Tetragonal CaZnGa3 from first principles

The starting structure is a calculated one from the Alexandria database (agm003716235).

The geometry is from r2SCAN (our DFT code, 500 eV cutoff) under symmetry constraints. Values from PBEsol (our DFT code) and the machine-learned potential PET-MAD-S 1.6 follow a separate relaxation.

Computing times, on virtual CPUs of a shared AMD EPYC server
Method | k-points | One run
r2SCAN (our DFT code) | 9×9×9 | 44 s on 1 CPU
r2SCAN (VASP) | 9×9×9 | not given
PBEsol (our DFT code) | 9×9×9 | 31 s on 1 CPU
OFR2 (VASP) | 9×9×9 | not given
r2SCAN+SOC (our DFT code) | 9×9×9 | 84 s on 1 CPU
HSE06 (our DFT code) | 9×9×9 | 86 s on 8 CPUs
HSEsol (our DFT code) | 9×9×9 | 90 s on 8 CPUs
PET-MAD-S 1.6 | n/a | under 1 s on 1 CPU
One run is the wall time to compute the 5-atom cell from scratch, at fixed geometry with those k-points, plus any analysis of its bands, orbitals and charges, which differs between methods.

The density of states is a broadened average over interpolated bands, and can be 20% or more from the value at the Fermi level itself.

data_CaZnGa3
_symmetry_space_group_name_H-M 'I4mm'
_symmetry_Int_Tables_number 107
_cell_length_a 4.158
_cell_length_b 4.158
_cell_length_c 11.038
_cell_angle_alpha 90
_cell_angle_beta 90
_cell_angle_gamma 90
loop_
_atom_site_label
_atom_site_fract_x
_atom_site_fract_y
_atom_site_fract_z
Ca1 0 0 0.0008
Zn1 0 0 0.6118
Ga1 0 0 0.3906
Ga2 0 0.5 0.2477

Property | r2SCAN | PBEsol | PET-MAD-S 1.6
Formation energy (eV/atom) | −0.423 | −0.395 | −0.434
Volume per atom (Å³) | 19.09 | 18.79 | 19.19
Bulk modulus (GPa) | n/a | 63 | 58
Density of states at E_F (states/eV per atom) | 0.20 | 0.22 | n/a
Shear modulus (GPa) | n/a | 34 | 35
Debye temperature from elasticity (K) | n/a | 308 | 313
Highest phonon at Γ (cm⁻¹) | n/a | 245 | 240

It has no band gap in r2SCAN. It has none in HSE06 or HSEsol either. Local-orbital PBEsol in the program CP2K has no result, as it failed a test of convergence.

At 0 K, PBEsol finds no imaginary vibration at the zone centre.